Relaxed structures: TiPt9Pd2

One point defect at a time was put into TiPt9Pd2: Pd vacancy; Pt vacancy (site 1 of 4); Ti-on-Pt antisite (site 1 of 4). The perfect cell has 24 atoms. Its lattice was held, and the atoms relaxed.

A neutral Pd vacancy in TiPt9Pd2 (P4/mmm), 24-atom cell, relaxed in r2SCAN:
{"group": "I4mm", "cell": {"a": 5.545, "c": 23.597}, "sites": [["Pd", "2a", 0, 0, 0.3315], ["Pd", "2a", 0, 0, 0.6672], ["Pd", "2a", 0, 0, 0.8323], ["Pt", "4b", 0, 0.5, 0.0011], ["Pt", "4b", 0, 0.5, 0.165], ["Pt", "4b", 0, 0.5, 0.3335], ["Pt", "8c", 0.246, 0.246, 0.2471], ["Pt", "8c", 0.2474, 0.2474, 0.083], ["Pt", "8c", 0.2499, 0.2499, 0.4198], ["Ti", "2a", 0, 0, 0.0015], ["Ti", "2a", 0, 0, 0.5018]]}

A neutral Pd vacancy in TiPt9Pd2 (P4/mmm), 24-atom cell, relaxed in PBEsol:
{"group": "I4mm", "cell": {"a": 5.51, "c": 23.466}, "sites": [["Pd", "2a", 0, 0, 0.3315], ["Pd", "2a", 0, 0, 0.6673], ["Pd", "2a", 0, 0, 0.8322], ["Pt", "4b", 0, 0.5, 0.001], ["Pt", "4b", 0, 0.5, 0.1652], ["Pt", "4b", 0, 0.5, 0.3333], ["Pt", "8c", 0.2463, 0.2463, 0.2473], ["Pt", "8c", 0.2475, 0.2475, 0.0831], ["Pt", "8c", 0.2499, 0.2499, 0.4195], ["Ti", "2a", 0, 0, 0.0015], ["Ti", "2a", 0, 0, 0.5018]]}

A neutral Pt vacancy (site 1 of 4) in TiPt9Pd2 (P4/mmm), 24-atom cell, relaxed in r2SCAN:
{"group": "I4/mmm", "cell": {"a": 5.545, "c": 23.597}, "sites": [["Pd", "8g", 0, 0.5, 0.1653], ["Pt", "2b", 0, 0, 0.5], ["Pt", "4e", 0, 0, 0.1632], ["Pt", "4e", 0, 0, 0.3333], ["Pt", "8f", 0.25, 0.25, 0.25], ["Pt", "16m", 0.245, 0.245, 0.0782], ["Ti", "4c", 0, 0.5, 0]]}

A neutral Pt vacancy (site 1 of 4) in TiPt9Pd2 (P4/mmm), 24-atom cell, relaxed in PBEsol:
{"group": "I4/mmm", "cell": {"a": 5.51, "c": 23.466}, "sites": [["Pd", "8g", 0, 0.5, 0.1656], ["Pt", "2b", 0, 0, 0.5], ["Pt", "4e", 0, 0, 0.1636], ["Pt", "4e", 0, 0, 0.3337], ["Pt", "8f", 0.25, 0.25, 0.25], ["Pt", "16m", 0.2453, 0.2453, 0.0786], ["Ti", "4c", 0, 0.5, 0]]}

A neutral Ti-on-Pt antisite (site 1 of 4) in TiPt9Pd2 (P4/mmm), 24-atom cell, relaxed in r2SCAN:
{"group": "I4/mmm", "cell": {"a": 5.545, "c": 23.597}, "sites": [["Pd", "8g", 0, 0.5, 0.166], ["Pt", "2b", 0, 0, 0.5], ["Pt", "4e", 0, 0, 0.1649], ["Pt", "4e", 0, 0, 0.3332], ["Pt", "8f", 0.25, 0.25, 0.25], ["Pt", "16m", 0.2478, 0.2478, 0.0793], ["Ti", "2a", 0, 0, 0], ["Ti", "4c", 0, 0.5, 0]]}

A neutral Ti-on-Pt antisite (site 1 of 4) in TiPt9Pd2 (P4/mmm), 24-atom cell, relaxed in PBEsol:
{"group": "I4/mmm", "cell": {"a": 5.51, "c": 23.466}, "sites": [["Pd", "8g", 0, 0.5, 0.1663], ["Pt", "2b", 0, 0, 0.5], ["Pt", "4e", 0, 0, 0.1651], ["Pt", "4e", 0, 0, 0.3333], ["Pt", "8f", 0.25, 0.25, 0.25], ["Pt", "16m", 0.2479, 0.2479, 0.0797], ["Ti", "2a", 0, 0, 0], ["Ti", "4c", 0, 0.5, 0]]}
